Tetragonal K2NaMn2F7 from first principles

The starting structure is that of K3Co2F7 (I4/mmm), with Co replaced by Mn, and the K on one of its sites replaced by Na.

VASP relaxed the atoms and the lattice in PBE+U, with PBE PAW potentials (F, Na_pv, K_sv, Mn_pv), a 520 eV cutoff, Gaussian smearing of 0.05 eV, U = 3.9 eV on Mn d and 4×4×4 k-points along the computed cell's own vectors. r2SCAN was run once at that geometry, with no U, from the same starting spins. The spins are collinear and spin–orbit coupling is left out, so no moment has an orbital part. An atom's moment is the part within a sphere round it, so the atoms' moments needn't add up to the cell's. In a test, such moments on V to Ni lay typically 0.2 to 0.4 μB from measured ordered moments. In a test, a search of spin orders like the one below ended with antiparallel spins for three in four known antiferromagnets, and with parallel ones for seven in eight ferromagnets.

Computing times, on virtual CPUs of a shared Intel Xeon server
Method | k-points | Work | Runs | Total CPU time
PBE+U (VASP) | 4×4×4 | 1 cell of 24 atoms, relaxed | 8 | 4.8 h
r2SCAN (VASP) | 4×4×4 | 1 cell of 24 atoms, fixed geometry | 1 | 2.2 h
A total includes any relaxation, mostly from another method's geometry, and further runs for band edges, spin states, other properties or references, whose cells and meshes can differ.

A machine-learned potential finds that the relaxed structure, once disturbed, distorts and gains about 25 meV per atom or more. The PBE+U formation energy is against the pure elements, each relaxed by the same method but with no U on Mn. It includes the fitted corrections of Wang et al. (2021) that the Materials Project uses: −0.462 eV for each F and −1.668 eV for each Mn. In a test on known compounds, such values lay typically 0.05 eV per atom from measured enthalpies, and over 0.18 in one case of ten. It doesn't show whether the crystal is stable against other compounds.

The crystal is tetragonal (I4/mmm). Its 24-atom cell in JSON:
{"lattice_angstrom": [[4.2249, 4.2249, 0.0], [-4.2249, 4.2249, 0.0], [-2.1125, 2.1125, 10.8534]], "species": ["F", "F", "F", "F", "F", "F", "F", "F", "F", "F", "F", "F", "F", "F", "Na", "Na", "K", "K", "K", "K", "Mn", "Mn", "Mn", "Mn"], "fractional": [[0.75, 0.1567, 0.1867], [0.5, 0.6948, 0.6104], [0.75, 0.8433, 0.8133], [0.25, 0.8433, 0.8133], [0.0, 0.0, 0.0], [0.5, 0.3052, 0.3896], [0.25, 0.1567, 0.1867], [0.25, 0.6567, 0.1867], [0.0, 0.1948, 0.6104], [0.25, 0.3433, 0.8133], [0.75, 0.3433, 0.8133], [0.5, 0.5, 0.0], [0.0, 0.8052, 0.3896], [0.75, 0.6567, 0.1867], [0.5, 0.0, 0.0], [0.0, 0.5, 0.0], [0.5, 0.8152, 0.3697], [0.5, 0.1848, 0.6303], [0.0, 0.3152, 0.3697], [0.0, 0.6848, 0.6303], [0.5, 0.4032, 0.1936], [0.5, 0.5968, 0.8064], [0.0, 0.9032, 0.1936], [0.0, 0.0968, 0.8064]]}

Spin moments in μB, in the same order of atoms:
PBE+U: 0.00 −0.02 0.00 0.00 0.00 0.02 0.00 0.00 0.02 0.00 0.00 0.00 −0.02 0.00 0.00 0.00 0.00 0.00 0.00 0.00 4.65 −4.65 −4.65 4.65
r2SCAN: 0.00 −0.03 0.00 0.00 0.00 0.03 0.00 0.00 0.03 0.00 0.00 0.00 −0.03 0.00 0.00 0.00 0.00 0.00 0.00 0.00 4.58 −4.58 −4.58 4.58

Property | Method and value
Net spin moment of the 24-atom cell | PBE+U gives 0.00 μB, r2SCAN gives 0.00 μB
Formation energy | PBE+U gives −2.965 eV/atom
Volume | PBE+U gives 16.14 Å³ per atom

In PBE+U the state given has antiparallel spins that cancel, and a gap at the computed k-points. Its spins started with sizes of 5 μB on Mn. The cell was doubled to hold this order. The crystal was first relaxed from a start with parallel spins, and two other patterns of signs were then tried at that geometry. The lower lay 21 meV per atom of Mn below the first state, so it was relaxed in its turn and is the one given. The first had parallel spins, with a net moment of 20.00 μB for this cell. An order that wasn't tried may lie lower. The relaxation kept the symmetry of the atoms and their starting spins. Any distortions of under 0.02 Å were then averaged out.